Orthorhombic NaNiPO4 from first principles

The starting structure is Materials Project mp-776388.

Method
VASP relaxed the atoms and the lattice in PBE+U, with PBE PAW potentials (O, Na_pv, P, Ni_pv), a 520 eV cutoff, Gaussian smearing of 0.05 eV, U = 6.2 eV on Ni d and 2×4×5 k-points along the computed cell's own vectors. r2SCAN was run once at that geometry, with no U, from the same starting spins. The spins are collinear and spin–orbit coupling is left out, so no moment has an orbital part. An atom's moment is the part within a sphere round it, so the atoms' moments needn't add up to the cell's. In a test, such moments on V to Ni lay typically 0.2 to 0.4 μB from measured ordered moments. In a test, a search of spin orders like the one below ended with antiparallel spins for three in four known antiferromagnets, and with parallel ones for seven in eight ferromagnets.

Computing times, on virtual CPUs of a shared Intel Xeon server
Method | k-points | Work | Runs | Total CPU time
PBE+U (VASP) | 2×4×5 | 1 cell of 28 atoms, relaxed | 6 | 3.6 h
r2SCAN (VASP) | 2×4×5 | 1 cell of 28 atoms, fixed geometry | 1 | 58 min
A total includes any relaxation, mostly from another method's geometry, and further runs for band edges, spin states, other properties or references, whose cells and meshes can differ.

The PBE+U formation energy is against the pure elements, each relaxed by the same method but with no U on Ni. It includes the fitted corrections of Wang et al. (2021) that the Materials Project uses: −0.687 eV for each O and −2.541 eV for each Ni. In a test on known compounds, such values lay typically 0.05 eV per atom from measured enthalpies, and over 0.18 in one case of ten. It doesn't show whether the crystal is stable against other compounds.

Results
Property | Method and value
Net spin moment of the 28-atom cell | PBE+U gives 0.00 μB, r2SCAN gives 0.00 μB
Formation energy | PBE+U gives −2.325 eV/atom
Volume | PBE+U gives 12.27 Å³ per atom

In PBE+U the state given has antiparallel spins that cancel, and a gap at the computed k-points. Its spins started with sizes of 3 μB on Ni. The crystal was first relaxed from a start with parallel spins, and two other patterns of signs were then tried at that geometry. The lower lay 1 meV per atom of Ni below the first state, so it was relaxed in its turn and is the one given. The first had parallel spins, with a net moment of 8.00 μB for this cell. So small a difference leaves the true order open. The relaxation kept the symmetry of the atoms and their starting spins. Any distortions of under 0.02 Å were then averaged out.

Structure
The crystal is orthorhombic (Pnma). Its 28-atom cell in fractional coordinates:
a, b, c = 11.363, 6.448, 4.689 Å; α, β, γ = 90°, 90°, 90°
O 0.4529 0.75 0.2557
O 0.0471 0.25 0.7557
O 0.9529 0.75 0.2443
O 0.5471 0.25 0.7443
O 0.4287 0.25 0.2631
O 0.0713 0.75 0.7631
O 0.9287 0.25 0.2369
O 0.5713 0.75 0.7369
O 0.3607 0.4481 0.7118
O 0.3607 0.0519 0.7118
O 0.1393 0.9481 0.2118
O 0.1393 0.5519 0.2118
O 0.8607 0.0519 0.7882
O 0.8607 0.4481 0.7882
O 0.6393 0.5519 0.2882
O 0.6393 0.9481 0.2882
Na 0.2774 0.75 0.5224
Na 0.2226 0.25 0.0224
Na 0.7774 0.75 0.9776
Na 0.7226 0.25 0.4776
P 0.421 0.25 0.594
P 0.079 0.75 0.094
P 0.921 0.25 0.906
P 0.579 0.75 0.406
Ni 0.5 0.5 0
Ni 0 0.5 0.5
Ni 0.5 0 0
Ni 0 0 0.5

Spin moments in μB, in the same order of atoms:
PBE+U: 0.00 0.00 0.00 0.00 0.00 0.00 0.00 0.00 0.02 −0.02 0.02 −0.02 0.02 −0.02 0.02 −0.02 0.00 0.00 0.00 0.00 0.00 0.00 0.00 0.00 1.79 −1.79 −1.79 1.79
r2SCAN: 0.00 0.00 0.00 0.00 0.00 0.00 0.00 0.00 0.04 −0.04 0.04 −0.04 0.04 −0.04 0.04 −0.04 0.00 0.00 0.00 0.00 0.00 0.00 0.00 0.00 1.68 −1.68 −1.68 1.68